Relaxed structures: Ge3STe2

One point defect at a time was put into Ge3STe2: S-on-Ge antisite (site 3 of 3); Te vacancy (site 2 of 2); H interstitial. The perfect cell has 24 atoms. Its lattice was held, and the atoms relaxed.

A neutral S-on-Ge antisite (site 3 of 3) in Ge3STe2 (Cm), 24-atom cell, relaxed in PBEsol (GPAW):
24
Lattice="0 -8.0837 0 -7.2014 -4.0418 -0.1048 0.305 -4.0418 -9.78" pbc="T T T"
Ge -6.78 -8.084 -9.826
Ge -3.311 -10.054 -9.6
Ge -3.311 -6.114 -9.6
Ge 0.274 -8.084 -9.538
S -4.204 -12.125 -8.248
S -0.678 -9.993 -8.15
S -4.11 -8.084 -8.248
S -0.678 -6.174 -8.15
Ge -5.864 -14.089 -6.898
Ge -5.864 -10.162 -6.898
Ge -2.097 -8.084 -6.81
Ge -2.328 -12.125 -6.719
Te -6.872 -8.084 -5.257
Te -6.804 -12.125 -5.116
Te -3.237 -10.117 -5.09
Te -3.237 -6.05 -5.09
S -5.042 -8.084 -3.684
Ge -1.122 -10.083 -3.286
Ge -1.122 -6.084 -3.286
Ge -4.676 -4.042 -3.297
Te -2.138 -8.084 -1.609
Te -2.137 -4.042 -1.579
Te -5.783 -10.157 -1.544
Te -5.783 -6.011 -1.544

A neutral Te vacancy (site 2 of 2) in Ge3STe2 (Cm), 24-atom cell, relaxed in PBEsol (GPAW):
23
Lattice="0 -8.0837 0 -7.2014 -4.0418 -0.1048 0.305 -4.0418 -9.78" pbc="T T T"
Ge -3.071 -13.676 -9.78
Ge -3.071 -10.575 -9.78
Ge 0.278 -8.084 -9.649
S -4.136 -12.125 -8.195
S -0.649 -10.338 -8.246
S -0.649 -5.829 -8.246
S -4.558 -8.084 -8.099
Ge -5.78 -9.923 -6.988
Ge -5.78 -6.244 -6.988
Ge -2.481 -8.084 -6.806
Ge -2.119 -12.125 -6.716
Te -6.856 -12.125 -5.129
Te -3.246 -10.114 -5.04
Te -6.813 -8.084 -4.956
Te -3.246 -6.053 -5.04
Ge -0.987 -6.065 -3.389
Ge -0.987 -2.019 -3.389
Ge -4.755 -12.125 -3.338
Ge -4.614 -8.084 -3.064
Te -2.119 -4.042 -1.595
Te -5.73 -10.09 -1.519
Te -5.73 -6.078 -1.519
Ge -0.753 -8.084 -0.113

A neutral H interstitial in Ge3STe2 (Cm), 24-atom cell, relaxed in PBEsol (GPAW):
25
Lattice="0 -8.0837 0 -7.2014 -4.0418 -0.1048 0.305 -4.0418 -9.78" pbc="T T T"
Ge -6.803 -12.04 -9.634
Ge -6.832 -8.071 -9.575
Ge -3.33 -13.938 -9.543
Ge -3.396 -10.119 -9.501
S -4.259 -12.144 -8.142
S -0.669 -10.389 -8.067
S -4.627 -8.419 -8.113
S -0.446 -6.104 -8.099
Ge -2.609 -7.233 -7.329
H -1.835 -8.568 -6.903
Ge -5.924 -14.197 -6.69
Ge -2.126 -12.012 -6.697
Ge -5.733 -10.14 -6.656
Te -6.947 -12.248 -4.982
Te -3.245 -10.154 -4.965
Te -6.864 -8.185 -4.977
Te -3.27 -6.162 -4.939
Ge -4.639 -12.065 -3.414
Ge -4.635 -8.088 -3.22
Ge -1.111 -2.038 -3.151
Ge -1.069 -6.037 -3.113
Te -5.783 -6.166 -1.553
Te -5.774 -10.219 -1.546
Te -2.189 -8.16 -1.449
Te -2.174 -4.105 -1.399
